NaTlFe2Te4 (C2)

This crystal was modelled from TlFeS2 (C2/m) by replacing 50% of the Tl by Na in an ordered pattern, then replacing S by Te.

Method
Structure relaxed by PBEsol in our DFT code. Relaxed separately: the machine-learned potential PET-OMat-S and r2SCAN (our DFT code).

Computing times, on virtual CPUs of a shared AMD EPYC server
Method | k-points | One run
PBEsol (our DFT code) | 5×5×5 | 2.1 min on 1 CPU
r2SCAN (our DFT code) | 5×5×5 | 1.8 min on 2 CPUs
mTASK (VASP) | 5×5×5 | not given
PBE0 (VASP) | 3×3×3 | not given
HSE06 (VASP) | 3×3×3 | not given
PET-OMat-S | n/a | under 1 s on 1 CPU
One run is the wall time to compute the 8-atom cell from scratch, at fixed geometry with those k-points, plus any analysis of its bands, orbitals and charges, which differs between methods. Semilocal runs correct the energies, forces and stresses of PBE0 (VASP) for a coarse k-mesh, and a single run's time leaves them out.

Spin-orbit coupling is left out of the properties listed below, though the crystal holds Te and Tl. Bulk NaTlFe2Te4 was computed with one antiparallel order, which can lower its symmetry. At its relaxed geometry under PBEsol, the parallel order ends about 240 meV per magnetic atom higher, and no other order was tried.

Structure
Monoclinic, C2 (No. 5), with a = 7.434 Å, b = 11.949 Å, c = 5.620 Å, β = 115.0°
Te 4c (0.295, 0.6215, 0.131), 4c (0.282, 0.3731, 0.623)
Fe 2a (0, 0.9908, 0), 2b (0, 0.9973, 1/2)
Na 2a (0, 0.3905, 0)
Tl 2b (0, 0.6322, 1/2)

Properties
Property | PBEsol | PET-OMat-S | r2SCAN
Band gap (eV) | 0.00 | n/a | 0.69
Formation energy (eV/atom) | −0.171 | −0.170 | −0.343
Volume per atom (Å³) | 28.28 | 30.72 | 31.95
Bulk modulus (GPa) | n/a | 12 | n/a
Harmonic-mean electron mass (m_e) | n/a | n/a | 0.957
Highest TO phonon at Γ (cm⁻¹) | 266 | 247 | 240

It has no band gap in PBEsol. The hybrid HSE06 in our DFT code has no result, as it relaxes the parent to another structure. The hybrid PBE0 in our DFT code has no result, as it relaxes the parent to another structure.

Stability
At 0 K, PBEsol finds almost no stiffness against one strain.